Relaxed structures: PdNi3N

One point defect at a time was put into PdNi3N: N vacancy; Ni vacancy (site 1 of 3); Ni vacancy (site 2 of 3). The perfect cell has 30 atoms. Its lattice was held, and the atoms relaxed.

PdNi3N (C2/m), relaxed in r2SCAN:
{"group": "C2/m", "cell": {"a": 5.338, "b": 10.831, "c": 3.699, "beta": 90.0}, "sites": [["N", "4g", 0, 0.1291, 0], ["Ni", "4e", 0.25, 0.25, 0], ["Ni", "4h", 0, 0.1273, 0.5], ["Ni", "4i", 0.2432, 0, 0.9995], ["Pd", "4h", 0, 0.3757, 0.5]]}

PdNi3N (C2/m), relaxed in PBEsol:
{"group": "C2/m", "cell": {"a": 5.306, "b": 10.794, "c": 3.681, "beta": 90.0}, "sites": [["N", "4g", 0, 0.1293, 0], ["Ni", "4e", 0.25, 0.25, 0], ["Ni", "4h", 0, 0.1277, 0.5], ["Ni", "4i", 0.243, 0, 0.9997], ["Pd", "4h", 0, 0.376, 0.5]]}

A neutral N vacancy in PdNi3N (C2/m), 30-atom cell, relaxed in r2SCAN:
29
Lattice="-5.3383 0 3.6992 2.6691 -5.4153 3.6992 2.6691 5.4153 3.6992" pbc="T T T"
Ni 0 -1.361 1.85
Ni 0 1.394 1.85
Ni 1.343 2.702 3.644
N -0.075 -1.465 3.695
Ni -4.036 0.003 3.724
Ni -1.302 0.003 3.674
Ni 1.267 0.01 3.69
Ni 1.326 -2.714 3.754
N -0.016 1.419 3.752
Pd -0.05 -4.092 5.53
Ni 0.008 -1.367 5.543
Pd 2.669 -1.301 5.549
Pd 2.669 1.368 5.549
Pd -0.007 4.032 5.541
Pd -2.663 -1.384 5.557
Pd -2.619 1.323 5.568
Ni 0.008 1.365 5.587
N -2.653 -3.997 7.346
Ni 1.314 -2.71 7.348
Ni -1.314 -2.71 7.449
N 0 -1.284 7.398
Ni 4.071 0.01 7.407
Ni -1.272 0.06 7.411
Ni 1.272 0.06 7.386
Ni -1.276 2.645 7.403
Ni 1.276 2.645 7.394
N -2.594 3.95 7.402
Ni -0.008 1.365 9.21
Ni -0.008 -1.367 9.253

A neutral N vacancy in PdNi3N (C2/m), 30-atom cell, relaxed in PBEsol:
29
Lattice="-5.3057 0 3.6812 2.6529 -5.3971 3.6812 2.6529 5.3971 3.6812" pbc="T T T"
Ni 0 -1.357 1.841
Ni 0 1.402 1.841
Ni 1.331 2.697 3.626
Ni 1.321 -2.7 3.737
N -0.073 -1.463 3.676
Ni -4.016 0 3.698
Ni -1.29 0 3.664
Ni 1.257 0.009 3.674
N -0.016 1.416 3.732
Pd -0.045 -4.083 5.505
Pd -2.647 -1.376 5.527
Ni 0.01 -1.367 5.516
Pd 2.653 -1.29 5.522
Pd -2.608 1.314 5.538
Pd 2.653 1.361 5.522
Pd -0.006 4.021 5.516
Ni 0.007 1.365 5.56
N -2.637 -3.981 7.312
Ni 1.304 -2.696 7.311
Ni -1.304 -2.696 7.413
N 0 -1.288 7.362
Ni 4.049 0.009 7.369
Ni -1.267 0.058 7.371
Ni 1.267 0.058 7.354
Ni -1.269 2.629 7.366
Ni 1.269 2.629 7.359
N -2.58 3.934 7.368
Ni -0.01 -1.367 9.209
Ni -0.007 1.365 9.164

A neutral Ni vacancy (site 1 of 3) in PdNi3N (C2/m), 30-atom cell, relaxed in r2SCAN:
{"group": "P-1", "cell": {"a": 6.495, "b": 7.08, "c": 7.08, "alpha": 99.78, "beta": 90.7, "gamma": 90.7}, "sites": [["N", "2i", 0.0011, 0.8671, 0.1283], ["N", "2i", 0.3269, 0.4614, 0.2128], ["N", "2i", 0.3347, 0.2043, 0.4658], ["Ni", "1f", 0.5, 0, 0.5], ["Ni", "2i", 0.1613, 0.9203, 0.9197], ["Ni", "2i", 0.1651, 0.1659, 0.6667], ["Ni", "2i", 0.1673, 0.0369, 0.2956], ["Ni", "2i", 0.168, 0.3005, 0.0395], ["Ni", "2i", 0.1688, 0.4116, 0.4133], ["Ni", "2i", 0.171, 0.6621, 0.1582], ["Ni", "2i", 0.4908, 0.2547, 0.2475], ["Ni", "2i", 0.4974, 0.6279, 0.3659], ["Pd", "2i", 0.1691, 0.7896, 0.5425], ["Pd", "2i", 0.1721, 0.5416, 0.7894], ["Pd", "2i", 0.4986, 0.1256, 0.8778]]}

A neutral Ni vacancy (site 1 of 3) in PdNi3N (C2/m), 30-atom cell, relaxed in PBEsol:
{"group": "P-1", "cell": {"a": 6.458, "b": 7.051, "c": 7.051, "alpha": 99.89, "beta": 90.66, "gamma": 90.66}, "sites": [["N", "2i", 0.0006, 0.8669, 0.1286], ["N", "2i", 0.3298, 0.4617, 0.2094], ["N", "2i", 0.3348, 0.2047, 0.4655], ["Ni", "1f", 0.5, 0, 0.5], ["Ni", "2i", 0.1607, 0.9196, 0.9195], ["Ni", "2i", 0.1651, 0.1638, 0.6657], ["Ni", "2i", 0.1677, 0.0363, 0.296], ["Ni", "2i", 0.1679, 0.3005, 0.0394], ["Ni", "2i", 0.1707, 0.4117, 0.4128], ["Ni", "2i", 0.1719, 0.6625, 0.1586], ["Ni", "2i", 0.492, 0.2552, 0.2482], ["Ni", "2i", 0.4972, 0.6285, 0.3658], ["Pd", "2i", 0.1684, 0.7882, 0.5424], ["Pd", "2i", 0.1707, 0.5406, 0.7887], ["Pd", "2i", 0.4981, 0.125, 0.878]]}

A neutral Ni vacancy (site 2 of 3) in PdNi3N (C2/m), 30-atom cell, relaxed in r2SCAN:
29
Lattice="-5.3383 0 3.6992 2.6691 -5.4153 3.6992 2.6691 5.4153 3.6992" pbc="T T T"
Ni 0.059 -1.346 1.813
Ni 0.059 1.346 1.813
Ni 1.283 -2.732 3.599
Ni 1.283 2.732 3.599
N 2.613 -3.94 3.702
N -0.035 -1.384 3.682
Ni -1.312 0 3.71
Ni 1.27 0 3.677
N -0.035 1.384 3.682
N 2.613 3.94 3.702
Ni -1.35 -2.702 3.776
Ni -1.35 2.702 3.776
Pd 0.054 -4.081 5.533
Pd 2.612 -1.356 5.505
Pd 2.612 1.356 5.505
Pd 0.054 4.081 5.533
Ni -0.042 -1.376 5.556
Pd -2.65 -1.324 5.61
Pd -2.65 1.324 5.61
Ni -0.042 1.376 5.556
Ni 4.167 0 7.339
Ni -1.274 -2.807 7.424
N -0.005 -1.408 7.399
Ni 1.295 0 7.42
N -0.005 1.408 7.399
Ni -1.274 2.807 7.424
Ni -1.287 0 7.474
Ni 0.024 -1.378 9.273
Ni 0.024 1.378 9.273

A neutral Ni vacancy (site 2 of 3) in PdNi3N (C2/m), 30-atom cell, relaxed in PBEsol:
29
Lattice="-5.3057 0 3.6812 2.6529 -5.3971 3.6812 2.6529 5.3971 3.6812" pbc="T T T"
Ni 0.059 -1.34 1.808
Ni 0.059 1.34 1.808
Ni 1.27 -2.731 3.577
Ni 1.27 2.731 3.577
N 2.604 -3.94 3.686
N -0.029 -1.386 3.665
Ni -1.301 0 3.696
Ni 1.263 0 3.662
N -0.029 1.386 3.665
N 2.604 3.94 3.686
Ni -1.339 -2.694 3.757
Ni -1.339 2.694 3.757
Pd 0.053 -4.071 5.51
Ni -0.042 -1.376 5.529
Pd 2.595 -1.352 5.468
Ni -0.042 1.376 5.529
Pd 2.595 1.352 5.468
Pd 0.053 4.071 5.51
Pd -2.632 -1.319 5.589
Pd -2.632 1.319 5.589
Ni 4.12 0 7.305
Ni -1.264 -2.804 7.393
N -0.006 -1.407 7.363
Ni -1.275 0 7.427
Ni 1.287 0 7.377
N -0.006 1.407 7.363
Ni -1.264 2.804 7.393
Ni 0.018 -1.379 9.225
Ni 0.018 1.379 9.225
